Orthorhombic CuAgAl from first principles

CuAgAl was derived from RuRhAl (Pmmm; itself made from Al2Cu by substitution) by replacing Ru by Cu, then replacing Rh by Ag.

How was it computed?
The geometry is from PBEsol (VASP, 500 eV cutoff) under symmetry constraints. Values from the machine-learned potential PET-OMat-S follow a separate relaxation.

Computing times, on virtual CPUs of a shared server
Method | k-points | One run
PBEsol (VASP) | 12×8×9 | 63 s on 1 CPU
r2SCAN (VASP) | 12×8×9 | 7.2 min on 1 CPU
PET-OMat-S | n/a | under 1 s on 1 CPU
One run is the wall time to compute the 3-atom cell from scratch, at fixed geometry with those k-points, plus any analysis of its bands, orbitals and charges, which differs between methods.

A machine-learned potential finds that this structure, once disturbed, distorts and gains at least 295 meV per atom. The density of states is a broadened average over interpolated bands, and can be 20% or more from the value at the Fermi level itself. The Fermi velocity is from interpolated bands, which at times puts it 10 to 20% too low.

Where are the atoms?
The crystal is orthorhombic (Pmmm). Its primitive cell in extended XYZ format, in Å:
3
Lattice="2.8521 0 0 0 4.2634 0 0 0 4.3138" pbc="T T T"
Al 1.426 0 2.157
Cu 1.426 2.132 0
Ag 0 0 0

What does the calculation predict?
Property | PBEsol | PET-OMat-S
Formation energy (eV/atom) | 0.258 | 0.232
Volume per atom (Å³) | 17.48 | 18.27
Density of states at E_F (states/eV per atom) | 0.35 | n/a
Highest phonon at Γ (cm⁻¹) | 323 | 311
Mean Fermi velocity (10⁵ m/s) | 9.2 | n/a

It has no band gap in PBEsol.

What is known of its stability?
At 0 K, PBEsol finds it unstable, with imaginary vibration at the zone centre (down to 69i cm⁻¹). In PBEsol it is unstable against its elements.